Ti3W2Si2C7 (R3m)

This crystal was modelled from Ti3Mo2Si2C7 (R3m; itself made from SiC by substitution) by replacing Mo by W.

r2SCAN: meta-GGA DFT (our DFT code), gave the structure
PBEsol: plane-wave DFT (our DFT code), relaxed for itself
SevenNet-l3i5: machine-learned potential, relaxed for itself

Computing times, on virtual CPUs of a shared AMD EPYC server
Method | k-points | One run
r2SCAN (our DFT code) | 10×10×10 | 4.5 min on 1 CPU
r2SCAN (VASP) | 10×10×10 | not given
PBEsol (our DFT code) | 10×10×10 | 2.3 min on 1 CPU
r2SCAN+rVV10 (our DFT code) | 10×10×10 | 2.6 min on 1 CPU
mTASK (VASP) | 10×10×10 | not given
HISS (our DFT code) | 6×6×6 | 2.7 min on 6 CPUs
HSE06 (our DFT code) | 6×6×6 | 2.4 min on 6 CPUs
SevenNet-l3i5 | n/a | under 1 s on 1 CPU
PBEsol+DMFT (w2dynamics) | 12×12×12 | not given
One run is the wall time to compute the 14-atom cell from scratch, at fixed geometry with those k-points, plus any analysis of its bands, orbitals and charges, which differs between methods. DMFT's k-points and times are for primitive cells, which can have fewer atoms, and one run covers its bands and all the iterations of its loop.

The formation energy's elemental references include diamond-cubic C. The density of states is a broadened average over interpolated bands, and can be 20% or more from the value at the Fermi level itself.

The crystal is trigonal (R3m). Its primitive cell in POSCAR format:
Ti3W2Si2C7
1.0
1.6067 2.7828 0
-3.2134 0 0
0 -1.8552 19.1557
C Si Ti W
7 2 3 2
Direct
0.0012 0.0006 0.0019
0.5695 0.2847 0.8542
0.1496 0.5748 0.7244
0.7158 0.8579 0.5737
0.2858 0.1429 0.4288
0.8528 0.4264 0.2793
0.4207 0.7104 0.1311
0.5041 0.252 0.7561
0.355 0.6775 0.0325
0.9294 0.9647 0.894
0.2124 0.1062 0.3186
0.7817 0.3909 0.1726
0.0768 0.5384 0.6151
0.6452 0.8226 0.4678

At 0 K, SevenNet-l3i5 finds a vibration that is very soft or unstable.

Method | Formation energy (eV/atom) | Volume per atom (Å³) | Density of states within 0.4 eV of E_F (states/eV per atom)
r2SCAN | −0.050 | 12.24 | 0.25
PBEsol | 0.082 | 12.07 | 0.28
SevenNet-l3i5 | 0.032 | 12.28 | n/a

It has no band gap in r2SCAN, and the states at the Fermi level are mainly W d and Ti d. Dynamical mean-field theory (PBEsol+DMFT in w2dynamics; U = 3.7 eV and J = 0.57 eV on Ti d) describes the paramagnet at 600 K. Such results depend on U and J. The paramagnet is a Fermi liquid. It has a mass enhancement of 1.0 and no large unscreened d moment.